Computed properties of In3Al2GaN5As (Cm)

In3Al2GaN5As was derived from In3Ga3N5As (Cm; itself made from InN by substitution) by replacing 66.7% of the Ga by Al in an ordered pattern.

Structure relaxed by r2SCAN in the program VASP. Relaxed separately: PBEsol (VASP) and the machine-learned potential PET-OMat-S.

Computing times, on virtual CPUs of a shared Intel Xeon server
Method | k-points | One run
r2SCAN (VASP) | 10×10×4 | 3.5 min on 8 CPUs
PBEsol (VASP) | 10×10×4 | 3.3 min on 4 CPUs
mBEEF (VASP) | 10×10×4 | 5.2 min on 6 CPUs
PET-OMat-S | n/a | under 1 s on 1 CPU
One run is the wall time to compute the 12-atom cell from scratch, at fixed geometry with those k-points, plus any analysis of its bands, orbitals and charges, which differs between methods.

The density of states is a broadened average over interpolated bands, and can be 20% or more from the value at the Fermi level itself. The k-mesh alone can make changes of about 3% in the density of states, so its trend here is hardly resolved.

Property | Method and value
Formation energy (eV/atom) | r2SCAN gives −0.376, PBEsol gives −0.288, PET-OMat-S gives −0.237
Volume per atom (Å³) | r2SCAN gives 14.74, PBEsol gives 14.64, PET-OMat-S gives 15.08
Bulk modulus (GPa) | PET-OMat-S gives 113
Density of states within 0.4 eV of E_F (states/eV per atom) | r2SCAN gives 0.07, PBEsol gives 0.09

It has no band gap in r2SCAN.

At 0 K, PET-OMat-S finds no imaginary vibration in a supercell of 24 atoms. Its r2SCAN energy of mixing from In3Ga3N5As and In3Al3N5As in the Cm structure is −12 meV/atom.

The crystal is monoclinic (Cm). Its primitive cell in extended XYZ format, in Å:
12
Lattice="0 -3.4044 0 -6.5278 1.7022 0.1131 2.2954 0 -7.9979" pbc="T T T"
N -2.676 0 -3.107
N -5.229 -1.702 -2.845
N -4.07 -1.702 -5.629
N -0.309 -1.702 -5.35
N -4.16 0 -0.078
Al -4.332 0 -2.172
Al 0.764 0 -4.903
Ga -1.01 -1.702 -7.349
As -1.296 -1.702 -0.516
In -0.709 0 -2.202
In -2.384 -1.702 -4.337
In -3.667 0 -6.848